Crystal record: Hf2ZrVSi4 (Pmm2)

Hf2ZrVSi4 was built from Hf2ZrTiSi4 (Pmm2; itself made from TiSi by substitution) by replacing Ti by V.

The DFT code relaxed the cell in PBEsol, with the DFT code's soft PAW datasets, plane waves to 420 eV, Gaussian smearing of 0.1 eV. A copy was also relaxed with the machine-learned potential PET-MAD-S 1.6.

Computing times, on virtual CPUs of a shared Intel Xeon (Granite Rapids) server
Method | k-points | One run
PBEsol | 10×5×8 | 3.4 min on 1 CPU
PET-MAD-S 1.6 | n/a | under 1 s on 1 CPU
One run is the wall time to compute the 8-atom cell from scratch, at fixed geometry with those k-points, plus any analysis of its bands, orbitals and charges, which differs between methods.

A machine-learned potential finds that this structure, once disturbed, distorts and gains at least 262 meV per atom. The density of states is a broadened average over interpolated bands, and can be 20% or more from the value at the Fermi level itself.

data_Hf2ZrVSi4
_symmetry_space_group_name_H-M 'Pmm2'
_symmetry_Int_Tables_number 25
_cell_length_a 3.678
_cell_length_b 7.449
_cell_length_c 4.772
_cell_angle_alpha 90
_cell_angle_beta 90
_cell_angle_gamma 90
loop_
_atom_site_label
_atom_site_fract_x
_atom_site_fract_y
_atom_site_fract_z
Si1 0 0.2493 0.619
Si2 0.5 0.2322 0.0017
V1 0 0 0.9862
Zr1 0.5 0 0.4743
Hf1 0 0.5 0.1049
Hf2 0.5 0.5 0.5991

At 0 K, PET-MAD-S 1.6 finds it unstable, with imaginary vibration at the zone centre (down to 41i cm⁻¹).

Property | Method and value
Formation energy (eV/atom) | PBEsol gives −0.494, PET-MAD-S 1.6 gives −0.430
Volume per atom (Å³) | PBEsol gives 16.34, PET-MAD-S 1.6 gives 16.71
Density of states at E_F (states/eV per atom) | PBEsol gives 0.52

It has no band gap in PBEsol, and the states at the Fermi level are mainly V d and Hf d.